Relaxed structures: Fe

Films of Fe with (110) faces were cut to different thicknesses. Each has the bulk's composition, and bare surfaces. The in-plane lattice was held at the bulk's, and all atoms relaxed.

The (110) surface of Fe (Im-3m), 6.0 Å film, spin-polarized, relaxed in PBE (Quantum ESPRESSO):
3
Lattice="2.4538 0 0 -0.8179 2.3135 0 0 0 16.9994" pbc="T T F"
Fe 0.818 1.157 6.48
Fe 0 0 8.5
Fe 0.818 1.157 10.52

The (110) surface of Fe (Im-3m), 8.0 Å film, spin-polarized, relaxed in PBE (Quantum ESPRESSO):
4
Lattice="2.4538 0 0 -0.8179 2.3135 0 0 0 18.9991" pbc="T T F"
Fe 0.818 1.157 6.475
Fe 0 0 8.482
Fe 0.818 1.157 10.518
Fe 0 0 12.524
